Relaxed structures: NaCuSe

Hydrostatic pressure was applied to NaCuSe. The atoms and the lattice relaxed at each pressure.

NaCuSe (Cmcm), relaxed in r2SCAN:
{"group": "Cmcm", "cell": {"a": 5.955, "b": 7.5, "c": 5.834}, "sites": [["Cu", "4a", 0, 0, 0], ["Na", "4c", 0, 0.3565, 0.75], ["Se", "4c", 0, 0.2317, 0.25]]}

NaCuSe (Cmcm), relaxed in PBEsol:
{"group": "Cmcm", "cell": {"a": 5.874, "b": 7.512, "c": 5.791}, "sites": [["Cu", "4a", 0, 0, 0], ["Na", "4c", 0, 0.357, 0.75], ["Se", "4c", 0, 0.2308, 0.25]]}

NaCuSe (Cmcm), relaxed in r2SCAN+D3(BJ)-ATM:
{"group": "Cmcm", "cell": {"a": 5.885, "b": 7.421, "c": 5.779}, "sites": [["Cu", "4a", 0, 0, 0], ["Na", "4c", 0, 0.3574, 0.75], ["Se", "4c", 0, 0.2355, 0.25]]}

NaCuSe (Cmcm), at 2 GPa, relaxed in r2SCAN:
{"group": "Cmcm", "cell": {"a": 5.795, "b": 7.34, "c": 5.718}, "sites": [["Cu", "4a", 0, 0, 0], ["Na", "4c", 0, 0.3578, 0.75], ["Se", "4c", 0, 0.2393, 0.25]]}

NaCuSe (Cmcm), at 2 GPa, relaxed in PBEsol:
{"group": "Cmcm", "cell": {"a": 5.718, "b": 7.336, "c": 5.675}, "sites": [["Cu", "4a", 0, 0, 0], ["Na", "4c", 0, 0.3588, 0.75], ["Se", "4c", 0, 0.2391, 0.25]]}

NaCuSe (Cmcm), at 2 GPa, relaxed in r2SCAN+D3(BJ)-ATM:
{"group": "Cmcm", "cell": {"a": 5.733, "b": 7.287, "c": 5.674}, "sites": [["Cu", "4a", 0, 0, 0], ["Na", "4c", 0, 0.358, 0.75], ["Se", "4c", 0, 0.2421, 0.25]]}

NaCuSe (Cmcm), at 4 GPa, relaxed in r2SCAN:
{"group": "Cmcm", "cell": {"a": 5.668, "b": 7.235, "c": 5.631}, "sites": [["Cu", "4a", 0, 0, 0], ["Na", "4c", 0, 0.3578, 0.75], ["Se", "4c", 0, 0.2447, 0.25]]}

NaCuSe (Cmcm), at 4 GPa, relaxed in PBEsol:
{"group": "Cmcm", "cell": {"a": 5.594, "b": 7.226, "c": 5.587}, "sites": [["Cu", "4a", 0, 0, 0], ["Na", "4c", 0, 0.3589, 0.75], ["Se", "4c", 0, 0.2448, 0.25]]}

NaCuSe (Cmcm), at 4 GPa, relaxed in r2SCAN+D3(BJ)-ATM:
{"group": "Cmcm", "cell": {"a": 5.612, "b": 7.192, "c": 5.594}, "sites": [["Cu", "4a", 0, 0, 0], ["Na", "4c", 0, 0.3577, 0.75], ["Se", "4c", 0, 0.247, 0.25]]}

NaCuSe (Cmcm), at 6 GPa, relaxed in r2SCAN:
{"group": "Cmcm", "cell": {"a": 5.563, "b": 7.153, "c": 5.561}, "sites": [["Cu", "4a", 0, 0, 0], ["Na", "4c", 0, 0.3574, 0.75], ["Se", "4c", 0, 0.249, 0.25]]}

NaCuSe (Cmcm), at 6 GPa, relaxed in PBEsol:
{"group": "Cmcm", "cell": {"a": 5.491, "b": 7.141, "c": 5.518}, "sites": [["Cu", "4a", 0, 0, 0], ["Na", "4c", 0, 0.3585, 0.75], ["Se", "4c", 0, 0.2493, 0.25]]}

NaCuSe (Cmcm), at 6 GPa, relaxed in r2SCAN+D3(BJ)-ATM:
{"group": "Cmcm", "cell": {"a": 5.511, "b": 7.116, "c": 5.529}, "sites": [["Cu", "4a", 0, 0, 0], ["Na", "4c", 0, 0.3571, 0.75], ["Se", "4c", 0, 0.2511, 0.25]]}

NaCuSe (Cmcm), at 8 GPa, relaxed in r2SCAN:
{"group": "Cmcm", "cell": {"a": 5.472, "b": 7.086, "c": 5.503}, "sites": [["Cu", "4a", 0, 0, 0], ["Na", "4c", 0, 0.3568, 0.75], ["Se", "4c", 0, 0.2527, 0.25]]}

NaCuSe (Cmcm), at 8 GPa, relaxed in PBEsol:
{"group": "Cmcm", "cell": {"a": 5.402, "b": 7.071, "c": 5.46}, "sites": [["Cu", "4a", 0, 0, 0], ["Na", "4c", 0, 0.3579, 0.75], ["Se", "4c", 0, 0.2532, 0.25]]}

NaCuSe (Cmcm), at 8 GPa, relaxed in r2SCAN+D3(BJ)-ATM:
{"group": "Cmcm", "cell": {"a": 5.425, "b": 7.052, "c": 5.474}, "sites": [["Cu", "4a", 0, 0, 0], ["Na", "4c", 0, 0.3565, 0.75], ["Se", "4c", 0, 0.2546, 0.25]]}
